Relaxed structures: Y6Bi2Sb3Te

In Y6Bi2Sb3Te, one Sb atom in 9 (site 1 of 2) was replaced by In or W. All runs used one cell of 36 atoms, in which the atoms and the lattice relaxed.

Y6Bi2Sb3Te (P-1), relaxed in r2SCAN:
{"group": "P-1", "cell": {"a": 4.412, "b": 8.834, "c": 9.867, "alpha": 103.0, "beta": 102.91, "gamma": 90.03}, "sites": [["Bi", "2i", 0.3339, 0.1681, 0.6678], ["Sb", "1a", 0, 0, 0], ["Sb", "2i", 0.3344, 0.6662, 0.6688], ["Te", "1c", 0, 0.5, 0], ["Y", "2i", 0.1655, 0.0863, 0.3311], ["Y", "2i", 0.1693, 0.581, 0.3385], ["Y", "2i", 0.4987, 0.7576, 0.9977]]}

Y6Bi2Sb3Te (P-1), relaxed in PBEsol:
{"group": "P-1", "cell": {"a": 4.351, "b": 8.708, "c": 9.727, "alpha": 103.0, "beta": 102.92, "gamma": 90.04}, "sites": [["Bi", "2i", 0.3337, 0.1677, 0.6674], ["Sb", "1a", 0, 0, 0], ["Sb", "2i", 0.334, 0.6662, 0.668], ["Te", "1c", 0, 0.5, 0], ["Y", "2i", 0.1651, 0.0866, 0.3303], ["Y", "2i", 0.1685, 0.58, 0.3368], ["Y", "2i", 0.4985, 0.7559, 0.9972]]}

Y6Bi2Sb3Te (P-1), relaxed in HSE06:
{"group": "P-1", "cell": {"a": 4.398, "b": 8.803, "c": 9.833, "alpha": 102.99, "beta": 102.91, "gamma": 90.03}, "sites": [["Bi", "2i", 0.3338, 0.1681, 0.6678], ["Sb", "1a", 0, 0, 0], ["Sb", "2i", 0.3345, 0.6661, 0.6689], ["Te", "1c", 0, 0.5, 0], ["Y", "2i", 0.1655, 0.0863, 0.331], ["Y", "2i", 0.1692, 0.581, 0.3383], ["Y", "2i", 0.4988, 0.7574, 0.9978]]}

In substituting for Sb (site 1 of 2) in Y6Bi2Sb3Te (P-1), 1 in 9, relaxed in r2SCAN:
{"group": "P-1", "cell": {"a": 9.88, "b": 9.884, "c": 12.492, "alpha": 71.5, "beta": 71.53, "gamma": 84.21}, "sites": [["Bi", "2i", 0.3323, 0.6669, 0.5008], ["Bi", "2i", 0.3331, 0.335, 0.8336], ["Bi", "2i", 0.3346, 0.0011, 0.1671], ["In", "1a", 0, 0, 0], ["Sb", "2i", 0.0002, 0.6667, 0.3338], ["Sb", "2i", 0.331, 0.3329, 0.3337], ["Sb", "2i", 0.3313, 0.9989, 0.6661], ["Sb", "2i", 0.3318, 0.665, 0.0002], ["Te", "1b", 0, 0, 0.5], ["Te", "2i", 0.0001, 0.3364, 0.1671], ["Y", "2i", 0.0013, 0.0032, 0.7552], ["Y", "2i", 0.0022, 0.3391, 0.4188], ["Y", "2i", 0.0022, 0.676, 0.0835], ["Y", "2i", 0.3278, 0.9976, 0.9168], ["Y", "2i", 0.3308, 0.33, 0.5836], ["Y", "2i", 0.3315, 0.6655, 0.2488], ["Y", "2i", 0.3384, 0.6691, 0.7501], ["Y", "2i", 0.3391, 0.0024, 0.4164], ["Y", "2i", 0.3392, 0.3356, 0.0828]]}

In substituting for Sb (site 1 of 2) in Y6Bi2Sb3Te (P-1), 1 in 9, relaxed in PBEsol:
{"group": "P-1", "cell": {"a": 9.734, "b": 9.741, "c": 12.305, "alpha": 71.47, "beta": 71.56, "gamma": 84.23}, "sites": [["Bi", "2i", 0.3327, 0.6668, 0.5005], ["Bi", "2i", 0.3331, 0.3342, 0.8338], ["Bi", "2i", 0.3341, 0.001, 0.1667], ["In", "1a", 0, 0, 0], ["Sb", "2i", 0.0003, 0.6675, 0.3331], ["Sb", "2i", 0.3317, 0.333, 0.3336], ["Sb", "2i", 0.3318, 0.999, 0.6665], ["Sb", "2i", 0.3322, 0.6657, 0], ["Te", "1b", 0, 0, 0.5], ["Te", "2i", 0.0002, 0.3356, 0.167], ["Y", "2i", 0.0021, 0.0023, 0.7516], ["Y", "2i", 0.0027, 0.3386, 0.4183], ["Y", "2i", 0.0028, 0.6713, 0.0839], ["Y", "2i", 0.3301, 0.3296, 0.5835], ["Y", "2i", 0.3302, 0.997, 0.9157], ["Y", "2i", 0.3307, 0.6647, 0.2489], ["Y", "2i", 0.3369, 0.6693, 0.7506], ["Y", "2i", 0.3376, 0.3364, 0.0834], ["Y", "2i", 0.3377, 0.0028, 0.4171]]}

In substituting for Sb (site 1 of 2) in Y6Bi2Sb3Te (P-1), 1 in 9, relaxed in HSE06:
{"group": "P-1", "cell": {"a": 9.85, "b": 9.853, "c": 12.453, "alpha": 71.5, "beta": 71.52, "gamma": 84.21}, "sites": [["Bi", "2i", 0.3324, 0.6669, 0.5008], ["Bi", "2i", 0.3333, 0.3352, 0.8335], ["Bi", "2i", 0.3349, 0.0011, 0.1672], ["In", "1a", 0, 0, 0], ["Sb", "2i", 0.0002, 0.6668, 0.3339], ["Sb", "2i", 0.3307, 0.3329, 0.3338], ["Sb", "2i", 0.331, 0.9989, 0.6661], ["Sb", "2i", 0.3316, 0.6649, 0.0002], ["Te", "1b", 0, 0, 0.5], ["Te", "2i", 0.0002, 0.3367, 0.1672], ["Y", "2i", 0.0011, 0.003, 0.7551], ["Y", "2i", 0.0021, 0.3392, 0.4188], ["Y", "2i", 0.0021, 0.6759, 0.0835], ["Y", "2i", 0.3279, 0.9976, 0.9168], ["Y", "2i", 0.3307, 0.3298, 0.5836], ["Y", "2i", 0.3314, 0.6655, 0.2488], ["Y", "2i", 0.3384, 0.6692, 0.7502], ["Y", "2i", 0.3392, 0.0024, 0.4164], ["Y", "2i", 0.3392, 0.3357, 0.0828]]}

W substituting for Sb (site 1 of 2) in Y6Bi2Sb3Te (P-1), 1 in 9, relaxed in r2SCAN:
{"group": "P-1", "cell": {"a": 9.859, "b": 9.881, "c": 12.474, "alpha": 71.36, "beta": 71.53, "gamma": 84.13}, "sites": [["Bi", "2i", 0.3324, 0.6672, 0.5005], ["Bi", "2i", 0.3335, 0.335, 0.8332], ["Bi", "2i", 0.3381, 0.0007, 0.1652], ["Sb", "2i", 0.0002, 0.3344, 0.6661], ["Sb", "2i", 0.3315, 0.333, 0.3332], ["Sb", "2i", 0.3321, 0.6645, 0], ["Sb", "2i", 0.3322, 0.9992, 0.6654], ["Te", "1b", 0, 0, 0.5], ["Te", "2i", 0, 0.3373, 0.166], ["W", "1a", 0, 0, 0], ["Y", "2i", 0.0003, 0.0021, 0.7736], ["Y", "2i", 0.0019, 0.7025, 0.0758], ["Y", "2i", 0.0023, 0.3358, 0.4184], ["Y", "2i", 0.3076, 0.9976, 0.9223], ["Y", "2i", 0.3301, 0.3296, 0.584], ["Y", "2i", 0.3305, 0.6674, 0.2476], ["Y", "2i", 0.3358, 0.6697, 0.7511], ["Y", "2i", 0.3364, 0.0024, 0.4152], ["Y", "2i", 0.3374, 0.3335, 0.0832]]}

W substituting for Sb (site 1 of 2) in Y6Bi2Sb3Te (P-1), 1 in 9, relaxed in PBEsol:
{"group": "P-1", "cell": {"a": 9.718, "b": 9.739, "c": 12.294, "alpha": 71.36, "beta": 71.56, "gamma": 84.13}, "sites": [["Bi", "2i", 0.3327, 0.6672, 0.5002], ["Bi", "2i", 0.3337, 0.3345, 0.8332], ["Bi", "2i", 0.3402, 0.0005, 0.1641], ["Sb", "2i", 0.0001, 0.3337, 0.6663], ["Sb", "2i", 0.3321, 0.3329, 0.3331], ["Sb", "2i", 0.3323, 0.9993, 0.6653], ["Sb", "2i", 0.3331, 0.665, 0.9998], ["Te", "1b", 0, 0, 0.5], ["Te", "2i", 0.0002, 0.6598, 0.8347], ["W", "1a", 0, 0, 0], ["Y", "2i", 0.0003, 0.0007, 0.7713], ["Y", "2i", 0.0027, 0.6997, 0.076], ["Y", "2i", 0.0027, 0.3356, 0.4178], ["Y", "2i", 0.3078, 0.9971, 0.9215], ["Y", "2i", 0.3298, 0.3296, 0.5835], ["Y", "2i", 0.3298, 0.666, 0.2481], ["Y", "2i", 0.3352, 0.67, 0.7512], ["Y", "2i", 0.3354, 0.0027, 0.4157], ["Y", "2i", 0.3357, 0.3346, 0.0838]]}

W substituting for Sb (site 1 of 2) in Y6Bi2Sb3Te (P-1), 1 in 9, relaxed in HSE06:
{"group": "P-1", "cell": {"a": 9.834, "b": 9.852, "c": 12.44, "alpha": 71.36, "beta": 71.52, "gamma": 84.12}, "sites": [["Bi", "2i", 0.3325, 0.6672, 0.5005], ["Bi", "2i", 0.3335, 0.3352, 0.8332], ["Bi", "2i", 0.3384, 0.0009, 0.1651], ["Sb", "2i", 0.0001, 0.3345, 0.666], ["Sb", "2i", 0.3314, 0.3332, 0.3332], ["Sb", "2i", 0.3317, 0.9991, 0.6653], ["Sb", "2i", 0.332, 0.6644, 0], ["Te", "1b", 0, 0, 0.5], ["Te", "2i", 0.0001, 0.6621, 0.834], ["W", "1a", 0, 0, 0], ["Y", "2i", 0.0005, 0.9983, 0.227], ["Y", "2i", 0.002, 0.7023, 0.0758], ["Y", "2i", 0.0022, 0.3357, 0.4184], ["Y", "2i", 0.3064, 0.9976, 0.9226], ["Y", "2i", 0.3298, 0.3293, 0.5843], ["Y", "2i", 0.3305, 0.6681, 0.2473], ["Y", "2i", 0.3356, 0.6698, 0.7512], ["Y", "2i", 0.3366, 0.0025, 0.4149], ["Y", "2i", 0.3372, 0.3333, 0.0833]]}
